Relaxed structures: BAs

The crystal structure of BAs was changed from zinc blende to NiAs type, wurtzite or rocksalt. The composition was held, and the atoms and the lattice relaxed within each structure's symmetry.

BAs (P63/mmc), unstable to distortion according to a learned potential, relaxed in PBE (GPAW):
{"group": "P6_3/mmc", "cell": {"a": 3.268, "c": 5.435}, "sites": [["As", "2c", "1/3", "2/3", 0.25], ["B", "2a", 0, 0, 0]]}

BAs (Fm-3m), unstable to distortion according to a learned potential, relaxed in PBE (GPAW):
{"group": "Fm-3m", "cell": {"a": 4.615}, "sites": [["As", "4b", 0, 0, 0.5], ["B", "4a", 0, 0, 0]]}
